Hexagonal MoFeSn from first principles

The starting structure is that of Fe2Si (P-3m1), with Si replaced by Sn and half of the Fe replaced by Mo in one ordered arrangement.

PBEsol: plane-wave DFT (VASP), gave the structure
PET-OMat-S: machine-learned potential, relaxed for itself
SCAN: meta-GGA DFT (VASP), at the PBEsol geometry

Computing times, on virtual CPUs of a shared server
Method | k-points | One run
PBEsol (VASP) | 9×9×7 | 2.9 min on 1 CPU
SCAN (VASP) | 9×9×7 | 8.3 min on 1 CPU
PET-OMat-S | n/a | under 1 s on 1 CPU
One run is the wall time to compute the 6-atom cell from scratch, at fixed geometry with those k-points, plus any analysis of its bands, orbitals and charges, which differs between methods.

A machine-learned potential finds that this structure, once disturbed, distorts and gains at least 17 meV per atom. The density of states is a broadened average over interpolated bands, and can be 20% or more from the value at the Fermi level itself. Bulk MoFeSn was computed with one antiparallel order, which can lower its symmetry. At its relaxed geometry under PBEsol, the parallel order ends about 135 meV per magnetic atom higher, and no other order was tried.

The crystal is hexagonal (P63/mmc). Its primitive cell in extended XYZ format, in Å:
6
Lattice="2.2315 3.8652 0 -4.4631 0 0 0 0 5.3188" pbc="T T T"
Fe -2.232 1.288 3.989
Fe 0 2.577 1.33
Mo 0 0 2.659
Mo 0 0 0
Sn 0 2.577 3.989
Sn -2.232 1.288 1.33

At 0 K, PET-OMat-S finds it unstable, with imaginary vibration at the zone centre (down to 46i cm⁻¹). In PBEsol it is unstable against its elements.

Method | Formation energy (eV/atom) | Volume per atom (Å³) | Bulk modulus (GPa) | Density of states at E_F (states/eV per atom)
PBEsol | 0.166 | 15.29 | n/a | 0.84
PET-OMat-S | 0.250 | 15.77 | 148 | n/a
SCAN | n/a | n/a | n/a | 0.50

It has no band gap in PBEsol, and the states at the Fermi level are mainly Fe d and Mo d.